Relaxed structures: HfTiO4

In HfTiO4 at 2 GPa, every Ti atom was replaced by Zr or Sn. Each began in the structure of HfTiO4, and the atoms and the lattice relaxed at 2 GPa within its symmetry.

HfTiO4 (Pmn21), at 2 GPa, relaxed in PBE (GPAW):
{"group": "Pmn2_1", "cell": {"a": 3.121, "b": 9.48, "c": 4.731}, "sites": [["Hf", "2a", 0, 0.6332, 0.4972], ["O", "2a", 0, 0.2654, 0.7924], ["O", "2a", 0, 0.4691, 0.2006], ["O", "2a", 0, 0.7891, 0.8176], ["O", "2a", 0, 0.9768, 0.1961], ["Ti", "2a", 0, 0.1168, 0.4961]]}

HfZrO4 (Pmn21), at 2 GPa, relaxed in PBE (GPAW):
{"group": "Pmn2_1", "cell": {"a": 3.242, "b": 9.737, "c": 4.867}, "sites": [["Hf", "2a", 0, 0.6248, 0.5003], ["O", "2a", 0, 0.2781, 0.8055], ["O", "2a", 0, 0.4724, 0.1957], ["O", "2a", 0, 0.7776, 0.8046], ["O", "2a", 0, 0.9719, 0.1942], ["Zr", "2a", 0, 0.1252, 0.4998]]}

HfSnO4 (Pmn21), at 2 GPa, relaxed in PBE (GPAW):
{"group": "Pmn2_1", "cell": {"a": 3.227, "b": 9.664, "c": 4.836}, "sites": [["Hf", "2a", 0, 0.6264, 0.4996], ["O", "2a", 0, 0.2757, 0.8031], ["O", "2a", 0, 0.4704, 0.195], ["O", "2a", 0, 0.7792, 0.8081], ["O", "2a", 0, 0.9744, 0.1926], ["Sn", "2a", 0, 0.1232, 0.5017]]}
